Relaxed structures: CoAl

Films of CoAl with (110) faces were cut to different thicknesses. Each has the bulk's composition, and bare surfaces. The in-plane lattice was held at the bulk's, and all atoms relaxed.

The (110) surface of CoAl (Pm-3m), 14.1 Å film, relaxed in PBE (VASP):
14
Lattice="2.8512 0 0 0 4.0321 0 0 0 25.0964" pbc="T T F"
Al 0 2.016 6.392
Co 1.426 0 6.583
Al 0 0 8.508
Co 1.426 2.016 8.535
Co 1.426 0 10.542
Al 0 2.016 10.522
Al 0 0 12.548
Co 1.426 2.016 12.548
Co 1.426 0 14.554
Al 0 2.016 14.574
Al 0 0 16.588
Co 1.426 2.016 16.562
Co 1.426 0 18.513
Al 0 2.016 18.704

The (110) surface of CoAl (Pm-3m), 18.1 Å film, relaxed in PBE (VASP):
18
Lattice="2.8512 0 0 0 4.0321 0 0 0 29.1285" pbc="T T F"
Al 0 2.016 6.393
Co 1.426 0 6.579
Al 0 0 8.505
Co 1.426 2.016 8.537
Co 1.426 0 10.543
Al 0 2.016 10.522
Al 0 0 12.544
Co 1.426 2.016 12.554
Co 1.426 0 14.564
Al 0 2.016 14.564
Al 0 0 16.584
Co 1.426 2.016 16.574
Co 1.426 0 18.585
Al 0 2.016 18.607
Al 0 0 20.624
Co 1.426 2.016 20.592
Co 1.426 0 22.55
Al 0 2.016 22.735
